Relaxed structures: Pd6Te3Se

In Pd6Te3Se, every Pd atom was replaced by Ni, Cu or Pt. Each began in the structure of Pd6Te3Se, and the atoms and the lattice relaxed within its symmetry.

Pd6Te3Se (R3), relaxed in rev-vdW-DF2 (VASP):
{"group": "R3", "cell": {"a": 6.727, "c": 15.898}, "sites": [["Pd", "9b", 0.0907, 0.6783, 0.1676], ["Pd", "9b", 0.0917, 0.6671, 0.6681], ["Se", "3a", 0, 0, 0.128], ["Te", "3a", 0, 0, 0.3669], ["Te", "3a", 0, 0, 0.6329], ["Te", "3a", 0, 0, 0.8652]]}

Pd6Te3Se (R3), relaxed in MS1 (VASP):
{"group": "R3", "cell": {"a": 6.659, "c": 15.868}, "sites": [["Pd", "9b", 0.0877, 0.6754, 0.1674], ["Pd", "9b", 0.0899, 0.6676, 0.6682], ["Se", "3a", 0, 0, 0.1254], ["Te", "3a", 0, 0, 0.3694], ["Te", "3a", 0, 0, 0.6307], ["Te", "3a", 0, 0, 0.8677]]}

Pd6Te3Se (R3), relaxed in HSE06 (our DFT code):
{"group": "R3", "cell": {"a": 6.704, "c": 15.963}, "sites": [["Pd", "9b", 0.0879, 0.6768, 0.1675], ["Pd", "9b", 0.0903, 0.6682, 0.6683], ["Se", "3a", 0, 0, 0.1232], ["Te", "3a", 0, 0, 0.3712], ["Te", "3a", 0, 0, 0.6286], ["Te", "3a", 0, 0, 0.8696]]}

Ni6Te3Se (R3), relaxed in PBEsol (our DFT code):
{"group": "R3", "cell": {"a": 6.21, "c": 14.746}, "sites": [["Ni", "9b", 0.0929, 0.6829, 0.1668], ["Ni", "9b", 0.0967, 0.6667, 0.6694], ["Se", "3a", 0, 0, 0.1284], ["Te", "3a", 0, 0, 0.3651], ["Te", "3a", 0, 0, 0.6334], ["Te", "3a", 0, 0, 0.8645]]}

Cu6Te3Se (R3), relaxed in PBEsol (our DFT code):
{"group": "R3", "cell": {"a": 6.331, "c": 15.828}, "sites": [["Cu", "9b", 0.1078, 0.6831, 0.1632], ["Cu", "9b", 0.1088, 0.6695, 0.6718], ["Se", "3a", 0, 0, 0.139], ["Te", "3a", 0, 0, 0.3563], ["Te", "3a", 0, 0, 0.6387], ["Te", "3a", 0, 0, 0.8608]]}

Pt6Te3Se (R3), relaxed in PBEsol (our DFT code):
{"group": "R3", "cell": {"a": 6.654, "c": 15.823}, "sites": [["Pt", "9b", 0.0001, 0.7579, 0.0012], ["Pt", "9b", 0.0902, 0.6758, 0.1674], ["Se", "3a", 0, 0, 0.1316], ["Te", "3a", 0, 0, 0.3642], ["Te", "3a", 0, 0, 0.6358], ["Te", "3a", 0, 0, 0.8626]]}

Pt6Te3Se (R3), relaxed in rev-vdW-DF2 (VASP):
{"group": "R3", "cell": {"a": 6.72, "c": 15.945}, "sites": [["Pt", "9b", 0, 0.7583, 0.0011], ["Pt", "9b", 0.0908, 0.6752, 0.1674], ["Se", "3a", 0, 0, 0.1327], ["Te", "3a", 0, 0, 0.3633], ["Te", "3a", 0, 0, 0.6365], ["Te", "3a", 0, 0, 0.8619]]}

Pt6Te3Se (R3), relaxed in MS1 (VASP):
{"group": "R3", "cell": {"a": 6.624, "c": 15.834}, "sites": [["Pt", "9b", 0.0885, 0.6739, 0.1672], ["Pt", "9b", 0.0904, 0.6668, 0.668], ["Se", "3a", 0, 0, 0.1307], ["Te", "3a", 0, 0, 0.3653], ["Te", "3a", 0, 0, 0.6347], ["Te", "3a", 0, 0, 0.8638]]}

Pt6Te3Se (R3), relaxed in HSE06 (our DFT code):
{"group": "R3", "cell": {"a": 6.67, "c": 15.923}, "sites": [["Pt", "9b", 0.088, 0.6735, 0.1674], ["Pt", "9b", 0.09, 0.6672, 0.668], ["Se", "3a", 0, 0, 0.1282], ["Te", "3a", 0, 0, 0.3668], ["Te", "3a", 0, 0, 0.6332], ["Te", "3a", 0, 0, 0.8655]]}

Ni6Te3Se (R3), held on the lattice of Pd6Te3Se, relaxed in r2SCAN (our DFT code):
{"group": "R3", "cell": {"a": 6.722, "c": 15.988}, "sites": [["Ni", "9b", 0.0851, 0.6696, 0.1663], ["Ni", "9b", 0.0949, 0.6675, 0.6703], ["Se", "3a", 0, 0, 0.1146], ["Te", "3a", 0, 0, 0.3777], ["Te", "3a", 0, 0, 0.622], ["Te", "3a", 0, 0, 0.8759]]}

Ni6Te3Se (R3), held on the lattice of Pd6Te3Se, relaxed in PBEsol (our DFT code):
{"group": "R3", "cell": {"a": 6.656, "c": 15.765}, "sites": [["Ni", "9b", 0.0834, 0.6736, 0.1661], ["Ni", "9b", 0.0939, 0.6669, 0.6703], ["Se", "3a", 0, 0, 0.1169], ["Te", "3a", 0, 0, 0.3765], ["Te", "3a", 0, 0, 0.6229], ["Te", "3a", 0, 0, 0.8745]]}
